Relaxed structures: Ge3Bi2Te6

One point defect at a time was put into Ge3Bi2Te6: Ge vacancy (site 2 of 3); Te vacancy (site 2 of 6). The perfect cell has 33 atoms. Its lattice was held, and the atoms relaxed.

A neutral Ge vacancy (site 2 of 3) in Ge3Bi2Te6 (Cm), 33-atom cell, relaxed in rVV10:
32
Lattice="-6.5152 -3.7616 0.0024 6.5174 -3.7653 -0.0012 2.1657 1.2504 21.7872" pbc="T T T"
Bi -2.17 -3.763 0.154
Bi 2.173 -3.763 0.153
Bi 0 0 0.154
Te 0.003 -5.018 2.017
Te -2.172 -1.254 2.014
Te 2.173 -1.254 2.015
Ge -4.345 -2.509 4.285
Ge 0 -2.51 4.284
Ge 4.344 -2.51 4.283
Te -2.172 -3.768 5.723
Te 2.169 -3.762 5.722
Te 0.004 0.002 5.722
Ge -2.173 -1.254 8.05
Ge 0 -5.019 8.11
Ge 2.171 -1.256 8.109
Te -4.316 -2.492 9.49
Te -0.028 -2.493 9.49
Te 4.344 -2.543 9.489
Te -2.177 -3.753 12.304
Te 2.179 -3.774 12.303
Te -0.02 -0.012 12.301
Ge -0.005 -5.023 13.434
Ge 2.165 -1.258 13.433
Te -4.34 -2.505 15.831
Te -0.013 -2.508 15.829
Te 4.339 -2.522 15.828
Bi -2.176 -3.776 17.632
Bi 2.159 -3.761 17.631
Bi 0.004 0.002 17.63
Te -0.004 -5.022 19.867
Te -2.177 -1.257 19.852
Te 2.166 -1.258 19.865

A neutral Te vacancy (site 2 of 6) in Ge3Bi2Te6 (Cm), 33-atom cell, relaxed in rVV10:
32
Lattice="-6.5152 -3.7616 0.0024 6.5174 -3.7653 -0.0012 2.1657 1.2504 21.7872" pbc="T T T"
Bi -2.171 -3.772 0.185
Bi 2.166 -3.76 0.184
Bi 0.008 0.005 0.184
Te 0 -5.019 2.045
Te -2.171 -1.254 2.02
Te 2.171 -1.255 2.044
Ge -4.346 -2.509 4.281
Ge 0 -2.51 4.279
Ge 4.344 -2.51 4.278
Te -2.173 -3.766 5.708
Te 2.169 -3.764 5.707
Te 0.001 0 5.711
Ge -0.001 -5.007 8.025
Ge -2.183 -1.26 8.026
Ge 2.181 -1.263 8.024
Te -4.38 -2.529 9.43
Te -0.001 -2.471 9.432
Te 4.377 -2.53 9.43
Te -2.175 -3.765 12.244
Te 2.169 -3.767 12.243
Ge -0.003 -4.758 13.739
Ge -2.4 -1.386 13.738
Ge 2.395 -1.389 13.737
Te -0.005 -2.571 15.747
Te -4.296 -2.48 15.746
Te 4.289 -2.484 15.746
Bi -2.177 -3.765 17.647
Bi 2.168 -3.768 17.646
Bi -0.003 -0.002 17.748
Te -0.006 -5.035 19.813
Te 2.154 -1.253 19.812
Te -2.165 -1.25 19.813
